Relaxed structures: In4Al4NAs7

In In4Al4NAs7, every In atom was replaced by Ga or Sb. Each began in the structure of In4Al4NAs7, and the atoms and the lattice relaxed within its symmetry.

In4Al4NAs7 (R3m), relaxed in N12 (VASP):
{"group": "R3m", "cell": {"a": 4.045, "c": 79.062}, "sites": [["Al", "3a", 0, 0, 0.0286], ["Al", "3a", 0, 0, 0.1612], ["Al", "3a", 0, 0, 0.6545], ["Al", "3a", 0, 0, 0.9007], ["As", "3a", 0, 0, 0.1305], ["As", "3a", 0, 0, 0.2444], ["As", "3a", 0, 0, 0.3717], ["As", "3a", 0, 0, 0.5041], ["As", "3a", 0, 0, 0.6239], ["As", "3a", 0, 0, 0.7513], ["As", "3a", 0, 0, 0.9977], ["In", "3a", 0, 0, 0.2775], ["In", "3a", 0, 0, 0.4049], ["In", "3a", 0, 0, 0.5374], ["In", "3a", 0, 0, 0.7842], ["N", "3a", 0, 0, 0.8774]]}

In4Al4NAs7 (R3m), relaxed in PBE0 (our DFT code):
{"group": "R3m", "cell": {"a": 4.072, "c": 79.466}, "sites": [["Al", "3a", 0, 0, 0.0287], ["Al", "3a", 0, 0, 0.1611], ["Al", "3a", 0, 0, 0.6544], ["Al", "3a", 0, 0, 0.9008], ["As", "3a", 0, 0, 0.1304], ["As", "3a", 0, 0, 0.2445], ["As", "3a", 0, 0, 0.3719], ["As", "3a", 0, 0, 0.5042], ["As", "3a", 0, 0, 0.6237], ["As", "3a", 0, 0, 0.7513], ["As", "3a", 0, 0, 0.9977], ["In", "3a", 0, 0, 0.2775], ["In", "3a", 0, 0, 0.405], ["In", "3a", 0, 0, 0.5373], ["In", "3a", 0, 0, 0.7841], ["N", "3a", 0, 0, 0.8774]]}

In4Al4NAs7 (R3m), relaxed in LDA (CP2K):
{"group": "R3m", "cell": {"a": 4.033, "c": 78.997}, "sites": [["Al", "3a", 0, 0, 0.0992], ["Al", "3a", 0, 0, 0.3456], ["Al", "3a", 0, 0, 0.8387], ["Al", "3a", 0, 0, 0.9714], ["As", "3a", 0, 0, 0.0022], ["As", "3a", 0, 0, 0.2487], ["As", "3a", 0, 0, 0.3762], ["As", "3a", 0, 0, 0.4958], ["As", "3a", 0, 0, 0.6281], ["As", "3a", 0, 0, 0.7556], ["As", "3a", 0, 0, 0.8695], ["In", "3a", 0, 0, 0.2159], ["In", "3a", 0, 0, 0.4626], ["In", "3a", 0, 0, 0.5951], ["In", "3a", 0, 0, 0.7227], ["N", "3a", 0, 0, 0.1226]]}

Ga4Al4NAs7 (R3m), unstable to distortion according to a learned potential, relaxed in PBEsol (our DFT code):
{"group": "R3m", "cell": {"a": 3.925, "c": 76.532}, "sites": [["Al", "3a", 0, 0, 0.0306], ["Al", "3a", 0, 0, 0.1601], ["Al", "3a", 0, 0, 0.6539], ["Al", "3a", 0, 0, 0.9004], ["As", "3a", 0, 0, 0.128], ["As", "3a", 0, 0, 0.2454], ["As", "3a", 0, 0, 0.3752], ["As", "3a", 0, 0, 0.5044], ["As", "3a", 0, 0, 0.6219], ["As", "3a", 0, 0, 0.7516], ["As", "3a", 0, 0, 0.9986], ["Ga", "3a", 0, 0, 0.2772], ["Ga", "3a", 0, 0, 0.4071], ["Ga", "3a", 0, 0, 0.5364], ["Ga", "3a", 0, 0, 0.7834], ["N", "3a", 0, 0, 0.8759]]}

Ga4Al4NAs7 (R3m), unstable to distortion according to a learned potential, relaxed in HSE06 (our DFT code):
{"group": "R3m", "cell": {"a": 3.935, "c": 76.635}, "sites": [["Al", "3a", 0, 0, 0.0305], ["Al", "3a", 0, 0, 0.1602], ["Al", "3a", 0, 0, 0.6539], ["Al", "3a", 0, 0, 0.9004], ["As", "3a", 0, 0, 0.1281], ["As", "3a", 0, 0, 0.2454], ["As", "3a", 0, 0, 0.375], ["As", "3a", 0, 0, 0.5044], ["As", "3a", 0, 0, 0.6219], ["As", "3a", 0, 0, 0.7515], ["As", "3a", 0, 0, 0.9985], ["Ga", "3a", 0, 0, 0.2772], ["Ga", "3a", 0, 0, 0.407], ["Ga", "3a", 0, 0, 0.5364], ["Ga", "3a", 0, 0, 0.7835], ["N", "3a", 0, 0, 0.8761]]}

Ga4Al4NAs7 (R3m), unstable to distortion according to a learned potential, relaxed in PBE0 (our DFT code):
{"group": "R3m", "cell": {"a": 3.934, "c": 76.461}, "sites": [["Al", "3a", 0, 0, 0.0305], ["Al", "3a", 0, 0, 0.1602], ["Al", "3a", 0, 0, 0.6538], ["Al", "3a", 0, 0, 0.9006], ["As", "3a", 0, 0, 0.1281], ["As", "3a", 0, 0, 0.2453], ["As", "3a", 0, 0, 0.375], ["As", "3a", 0, 0, 0.5045], ["As", "3a", 0, 0, 0.6218], ["As", "3a", 0, 0, 0.7515], ["As", "3a", 0, 0, 0.9984], ["Ga", "3a", 0, 0, 0.2773], ["Ga", "3a", 0, 0, 0.407], ["Ga", "3a", 0, 0, 0.5364], ["Ga", "3a", 0, 0, 0.7835], ["N", "3a", 0, 0, 0.8761]]}

Sb4Al4NAs7 (R3m), unstable to distortion according to a learned potential, relaxed in PBEsol (our DFT code):
{"group": "R3m", "cell": {"a": 3.987, "c": 87.102}, "sites": [["Al", "3a", 0, 0, 0.0254], ["Al", "3a", 0, 0, 0.1661], ["Al", "3a", 0, 0, 0.6544], ["Al", "3a", 0, 0, 0.897], ["As", "3a", 0, 0, 0.1372], ["As", "3a", 0, 0, 0.2401], ["As", "3a", 0, 0, 0.3679], ["As", "3a", 0, 0, 0.5083], ["As", "3a", 0, 0, 0.6257], ["As", "3a", 0, 0, 0.7519], ["As", "3a", 0, 0, 0.9967], ["N", "3a", 0, 0, 0.8746], ["Sb", "3a", 0, 0, 0.2757], ["Sb", "3a", 0, 0, 0.4018], ["Sb", "3a", 0, 0, 0.5397], ["Sb", "3a", 0, 0, 0.7875]]}

Sb4Al4NAs7 (R3m), unstable to distortion according to a learned potential, relaxed in N12 (VASP):
{"group": "R3m", "cell": {"a": 3.959, "c": 87.938}, "sites": [["Al", "3a", 0, 0, 0.0243], ["Al", "3a", 0, 0, 0.167], ["Al", "3a", 0, 0, 0.6541], ["Al", "3a", 0, 0, 0.8965], ["As", "3a", 0, 0, 0.1386], ["As", "3a", 0, 0, 0.2395], ["As", "3a", 0, 0, 0.3664], ["As", "3a", 0, 0, 0.5089], ["As", "3a", 0, 0, 0.6258], ["As", "3a", 0, 0, 0.751], ["As", "3a", 0, 0, 0.996], ["N", "3a", 0, 0, 0.8746], ["Sb", "3a", 0, 0, 0.2763], ["Sb", "3a", 0, 0, 0.4014], ["Sb", "3a", 0, 0, 0.5402], ["Sb", "3a", 0, 0, 0.7893]]}

Sb4Al4NAs7 (R3m), unstable to distortion according to a learned potential, relaxed in HSE06 (our DFT code):
{"group": "R3m", "cell": {"a": 3.994, "c": 89.043}, "sites": [["Al", "3a", 0, 0, 0.0242], ["Al", "3a", 0, 0, 0.1673], ["Al", "3a", 0, 0, 0.654], ["Al", "3a", 0, 0, 0.8966], ["As", "3a", 0, 0, 0.1389], ["As", "3a", 0, 0, 0.2394], ["As", "3a", 0, 0, 0.3661], ["As", "3a", 0, 0, 0.5092], ["As", "3a", 0, 0, 0.6255], ["As", "3a", 0, 0, 0.751], ["As", "3a", 0, 0, 0.9957], ["N", "3a", 0, 0, 0.8746], ["Sb", "3a", 0, 0, 0.2762], ["Sb", "3a", 0, 0, 0.4015], ["Sb", "3a", 0, 0, 0.54], ["Sb", "3a", 0, 0, 0.7899]]}

Sb4Al4NAs7 (R3m), unstable to distortion according to a learned potential, relaxed in LDA (CP2K):
{"group": "R3m", "cell": {"a": 3.967, "c": 86.501}, "sites": [["Al", "3a", 0, 0, 0.1028], ["Al", "3a", 0, 0, 0.3456], ["Al", "3a", 0, 0, 0.8339], ["Al", "3a", 0, 0, 0.9747], ["As", "3a", 0, 0, 0.0033], ["As", "3a", 0, 0, 0.2482], ["As", "3a", 0, 0, 0.3743], ["As", "3a", 0, 0, 0.4917], ["As", "3a", 0, 0, 0.6323], ["As", "3a", 0, 0, 0.7598], ["As", "3a", 0, 0, 0.8627], ["N", "3a", 0, 0, 0.1251], ["Sb", "3a", 0, 0, 0.2125], ["Sb", "3a", 0, 0, 0.4604], ["Sb", "3a", 0, 0, 0.5983], ["Sb", "3a", 0, 0, 0.7243]]}

Ga4Al4NAs7 (R3m), held on the lattice of In4Al4NAs7, relaxed in r2SCAN (our DFT code):
{"group": "R3m", "cell": {"a": 4.071, "c": 79.698}, "sites": [["Al", "3a", 0, 0, 0.0305], ["Al", "3a", 0, 0, 0.16], ["Al", "3a", 0, 0, 0.654], ["Al", "3a", 0, 0, 0.9006], ["As", "3a", 0, 0, 0.1279], ["As", "3a", 0, 0, 0.2455], ["As", "3a", 0, 0, 0.3749], ["As", "3a", 0, 0, 0.5042], ["As", "3a", 0, 0, 0.622], ["As", "3a", 0, 0, 0.7514], ["As", "3a", 0, 0, 0.9985], ["Ga", "3a", 0, 0, 0.2773], ["Ga", "3a", 0, 0, 0.4069], ["Ga", "3a", 0, 0, 0.5362], ["Ga", "3a", 0, 0, 0.7833], ["N", "3a", 0, 0, 0.8768]]}

Ga4Al4NAs7 (R3m), held on the lattice of In4Al4NAs7, relaxed in PBEsol (our DFT code):
{"group": "R3m", "cell": {"a": 4.063, "c": 79.522}, "sites": [["Al", "3a", 0, 0, 0.0995], ["Al", "3a", 0, 0, 0.346], ["Al", "3a", 0, 0, 0.84], ["Al", "3a", 0, 0, 0.9694], ["As", "3a", 0, 0, 0.0015], ["As", "3a", 0, 0, 0.2486], ["As", "3a", 0, 0, 0.378], ["As", "3a", 0, 0, 0.4958], ["As", "3a", 0, 0, 0.625], ["As", "3a", 0, 0, 0.7544], ["As", "3a", 0, 0, 0.8722], ["Ga", "3a", 0, 0, 0.2166], ["Ga", "3a", 0, 0, 0.4637], ["Ga", "3a", 0, 0, 0.593], ["Ga", "3a", 0, 0, 0.7228], ["N", "3a", 0, 0, 0.1234]]}

Ga4Al4NAs7 (R3m), held on the lattice of In4Al4NAs7, relaxed in HSE06 (our DFT code):
{"group": "R3m", "cell": {"a": 4.073, "c": 79.639}, "sites": [["Al", "3a", 0, 0, 0.0304], ["Al", "3a", 0, 0, 0.1601], ["Al", "3a", 0, 0, 0.6539], ["Al", "3a", 0, 0, 0.9005], ["As", "3a", 0, 0, 0.128], ["As", "3a", 0, 0, 0.2454], ["As", "3a", 0, 0, 0.3749], ["As", "3a", 0, 0, 0.5043], ["As", "3a", 0, 0, 0.6219], ["As", "3a", 0, 0, 0.7514], ["As", "3a", 0, 0, 0.9984], ["Ga", "3a", 0, 0, 0.2772], ["Ga", "3a", 0, 0, 0.4069], ["Ga", "3a", 0, 0, 0.5363], ["Ga", "3a", 0, 0, 0.7834], ["N", "3a", 0, 0, 0.8767]]}
